Relaxed structures: TaCo2Ni

Shear strain was applied to TaCo2Ni between [100] and [001]. The strain is the decrease of the right angle between them, in hundredths of a radian. Only the atoms relaxed in the strained cells.

TaCo2Ni (I-4m2), spin-polarized, relaxed in r2SCAN:
{"group": "I-4m2", "cell": {"a": 3.642, "c": 7.318}, "sites": [["Co", "2b", 0, 0, 0.5], ["Co", "2d", 0, 0.5, 0.75], ["Ni", "2c", 0, 0.5, 0.25], ["Ta", "2a", 0, 0, 0]]}

TaCo2Ni (I-4m2), spin-polarized, relaxed in HSE06:
{"group": "I-4m2", "cell": {"a": 3.731, "c": 7.259}, "sites": [["Co", "2b", 0, 0, 0.5], ["Co", "2d", 0, 0.5, 0.75], ["Ni", "2c", 0, 0.5, 0.25], ["Ta", "2a", 0, 0, 0]]}

TaCo2Ni (I-4m2), spin-polarized, relaxed in HISS (doubtful):
{"group": "I-4m2", "cell": {"a": 3.771, "c": 7.171}, "sites": [["Co", "2b", 0, 0, 0.5], ["Co", "2d", 0, 0.5, 0.75], ["Ni", "2c", 0, 0.5, 0.25], ["Ta", "2a", 0, 0, 0]]}

TaCo2Ni (I-4m2), +1.5% shear strain between [100] and [001], spin-polarized, relaxed in r2SCAN:
{"group": "Cm", "cell": {"a": 8.125, "b": 3.642, "c": 3.642, "beta": 115.77}, "sites": [["Co", "2a", 0.25, 0.5, 0.2511], ["Co", "2a", 0.5, 0, 0.4997], ["Ni", "2a", 0.25, 0, 0.7494], ["Ta", "2a", 0.5, 0.5, 0.9999]]}

TaCo2Ni (I-4m2), +1.5% shear strain between [100] and [001], spin-polarized, relaxed in PBEsol:
{"group": "Cm", "cell": {"a": 8.112, "b": 3.592, "c": 3.592, "beta": 115.42}, "sites": [["Co", "2a", 0, 0.5, 0.5001], ["Co", "2a", 0.25, 0.5, 0.2509], ["Ni", "2a", 0.25, 0, 0.7489], ["Ta", "2a", 0.5, 0.5, 0.0001]]}

TaCo2Ni (I-4m2), +1.5% shear strain between [100] and [001], spin-polarized, relaxed in HSE06:
{"group": "Cm", "cell": {"a": 8.113, "b": 3.731, "c": 3.731, "beta": 116.51}, "sites": [["Co", "2a", 0.25, 0.5, 0.2516], ["Co", "2a", 0.5, 0, 0.499], ["Ni", "2a", 0.25, 0, 0.7499], ["Ta", "2a", 0, 0, 0.9996]]}

TaCo2Ni (I-4m2), +1.5% shear strain between [100] and [001], spin-polarized, relaxed in HISS (doubtful):
{"group": "Cm", "cell": {"a": 8.052, "b": 3.77, "c": 3.77, "beta": 117.06}, "sites": [["Co", "2a", 0.25, 0.5, 0.2514], ["Co", "2a", 0.5, 0, 0.4992], ["Ni", "2a", 0.25, 0, 0.75], ["Ta", "2a", 0, 0, 0.9994]]}

TaCo2Ni (I-4m2), +3% shear strain between [100] and [001], spin-polarized, relaxed in r2SCAN:
{"group": "Cm", "cell": {"a": 8.077, "b": 3.642, "c": 3.642, "beta": 115.07}, "sites": [["Co", "2a", 0.2501, 0.5, 0.2521], ["Co", "2a", 0.5, 0, 0.4995], ["Ni", "2a", 0.2499, 0, 0.7487], ["Ta", "2a", 0.5, 0.5, 0.9998]]}

TaCo2Ni (I-4m2), +3% shear strain between [100] and [001], spin-polarized, relaxed in PBEsol:
{"group": "Cm", "cell": {"a": 8.063, "b": 3.592, "c": 3.592, "beta": 114.72}, "sites": [["Co", "2a", 0, 0.5, 0.5003], ["Co", "2a", 0.2501, 0.5, 0.2518], ["Ni", "2a", 0.2499, 0, 0.7478], ["Ta", "2a", 0.5, 0.5, 0.0002]]}

TaCo2Ni (I-4m2), +3% shear strain between [100] and [001], spin-polarized, relaxed in HSE06:
{"group": "Cm", "cell": {"a": 8.063, "b": 3.731, "c": 3.731, "beta": 115.83}, "sites": [["Co", "2a", 0.2502, 0.5, 0.2531], ["Co", "2a", 0.4998, 0, 0.4981], ["Ni", "2a", 0.2499, 0, 0.7496], ["Ta", "2a", 0.0001, 0, 0.9992]]}

TaCo2Ni (I-4m2), +3% shear strain between [100] and [001], spin-polarized, relaxed in HISS (doubtful):
{"group": "Cm", "cell": {"a": 8.002, "b": 3.77, "c": 3.771, "beta": 116.38}, "sites": [["Co", "2a", 0.2501, 0.5, 0.253], ["Co", "2a", 0.4999, 0, 0.4983], ["Ni", "2a", 0.25, 0, 0.75], ["Ta", "2a", 0.0001, 0, 0.9987]]}

TaCo2Ni (I-4m2), +4.5% shear strain between [100] and [001], spin-polarized, relaxed in r2SCAN:
{"group": "Cm", "cell": {"a": 8.028, "b": 3.642, "c": 3.643, "beta": 114.38}, "sites": [["Co", "2a", 0.2502, 0.5, 0.2532], ["Co", "2a", 0.4999, 0, 0.4992], ["Ni", "2a", 0.2499, 0, 0.748], ["Ta", "2a", 0.5, 0.5, 0.9996]]}

TaCo2Ni (I-4m2), +4.5% shear strain between [100] and [001], spin-polarized, relaxed in PBEsol:
{"group": "Cm", "cell": {"a": 8.016, "b": 3.592, "c": 3.593, "beta": 114.02}, "sites": [["Co", "2a", 0.0001, 0.5, 0.5005], ["Co", "2a", 0.2502, 0.5, 0.2527], ["Ni", "2a", 0.2498, 0, 0.7466], ["Ta", "2a", 0.4999, 0.5, 0.0003]]}

TaCo2Ni (I-4m2), +4.5% shear strain between [100] and [001], spin-polarized, relaxed in HSE06:
{"group": "Cm", "cell": {"a": 8.014, "b": 3.731, "c": 3.731, "beta": 115.14}, "sites": [["Co", "2a", 0.2504, 0.5, 0.2549], ["Co", "2a", 0.4996, 0, 0.497], ["Ni", "2a", 0.2498, 0, 0.7494], ["Ta", "2a", 0.0001, 0, 0.9987]]}

TaCo2Ni (I-4m2), +4.5% shear strain between [100] and [001], spin-polarized, relaxed in HISS (doubtful):
{"group": "Cm", "cell": {"a": 7.952, "b": 3.77, "c": 3.771, "beta": 115.69}, "sites": [["Co", "2a", 0.2502, 0.5, 0.2546], ["Co", "2a", 0.4997, 0, 0.4973], ["Ni", "2a", 0.25, 0, 0.75], ["Ta", "2a", 0.0001, 0, 0.9981]]}
